Relaxed structures: LaFeO3

In LaFeO3, one O atom in 24 (5-fold site) was replaced by N or S. All runs used one cell of 40 atoms, in which the atoms and the lattice relaxed.

LaFeO3 (Pnma), spin-polarized, relaxed in PBEsol:
{"group": "Pnma", "cell": {"a": 5.377, "b": 7.602, "c": 5.44}, "sites": [["Fe", "4a", 0, 0, 0], ["La", "4c", 0.0065, 0.75, 0.4973], ["O", "4c", 0.0011, 0.25, 0.0546], ["O", "8d", 0.2428, 0.0288, 0.7428]]}

N substituting for O (5-fold site) in LaFeO3 (Pnma), 1 in 24, spin-polarized, relaxed in PBEsol:
40
Lattice="-5.3769 0 -5.4367 5.3754 0 -5.4351 5.3761 -7.5949 0.0008" pbc="T T T"
O 4.041 -7.39 -9.496
O 4.041 -4.002 -9.496
O 2.694 -1.888 -8.454
La 5.397 -5.696 -8.166
La -0.01 -1.899 -8.15
Fe 2.687 -7.593 -8.144
Fe 2.687 -3.799 -8.144
O 2.681 -5.696 -7.871
O -1.355 -3.572 -6.789
O 1.335 -3.589 -6.804
O 4.02 -3.595 -6.785
O -1.356 -0.202 -6.786
O 1.334 -0.23 -6.808
O 4.021 -0.225 -6.788
O -0.009 -5.696 -5.714
O 5.388 -5.696 -5.713
Fe 5.377 -7.594 -5.438
La 2.695 -5.696 -5.398
La 8.071 -5.696 -5.412
Fe -0.002 -3.799 -5.439
Fe 5.377 -3.799 -5.438
La -2.696 -1.898 -5.44
La 2.68 -1.9 -5.439
O -0.003 -1.899 -5.157
O 5.373 -1.899 -5.156
O 1.351 -7.397 -4.091
O 4.043 -7.392 -4.073
O 6.727 -7.396 -4.078
O 1.351 -3.995 -4.091
O 4.043 -4 -4.073
O 6.727 -3.996 -4.078
O 2.695 -1.91 -3.018
Fe 2.688 -7.51 -2.707
La 5.369 -5.696 -2.731
Fe 2.688 -3.883 -2.707
La -0.009 -1.898 -2.714
N 2.685 -5.696 -2.452
O 1.334 -3.567 -1.372
O 1.336 -0.208 -1.368
Fe 5.375 -7.593 -0.002

S substituting for O (5-fold site) in LaFeO3 (Pnma), 1 in 24, spin-polarized, relaxed in PBEsol:
40
Lattice="-5.4268 0 -5.4608 5.4282 0 -5.4623 5.4275 -7.8021 -0.0007" pbc="T T T"
O 4.199 -7.546 -9.391
O 4.199 -4.157 -9.391
O 2.724 -2.078 -8.534
Fe 2.711 -7.793 -8.18
Fe 2.711 -3.91 -8.18
La -0.11 -1.945 -8.203
Fe 2.699 -0.18 -8.229
La 5.406 -5.852 -8.094
O 2.721 -5.852 -7.873
O 1.257 -3.712 -6.984
O 1.243 -0.331 -6.98
O 3.934 -3.712 -6.741
O -1.485 -3.514 -6.749
O 3.942 -0.387 -6.75
O -1.493 -0.189 -6.741
O -0.013 -5.852 -5.77
O 5.349 -5.852 -5.69
Fe 0.004 -3.889 -5.492
Fe 5.42 -3.875 -5.463
La 2.603 -1.986 -5.514
La -2.825 -1.915 -5.513
Fe -0.007 -0.026 -5.463
La 2.769 -5.852 -5.396
La 8.314 -5.852 -5.175
O 0.043 -1.956 -5.18
O 5.47 -1.945 -5.181
O 1.498 -7.674 -4.227
O 6.913 -7.543 -4.177
O 6.913 -4.16 -4.177
O 1.498 -4.03 -4.227
O 4.167 -7.723 -3.981
O 4.167 -3.98 -3.981
O 2.723 -1.823 -3.073
La 5.606 -5.852 -2.775
Fe 2.699 -3.721 -2.767
La -0.111 -1.956 -2.741
S 2.789 -5.852 -2.425
O 1.242 -3.57 -1.518
O 1.256 -0.189 -1.523
Fe 0.004 -0.012 -0.03
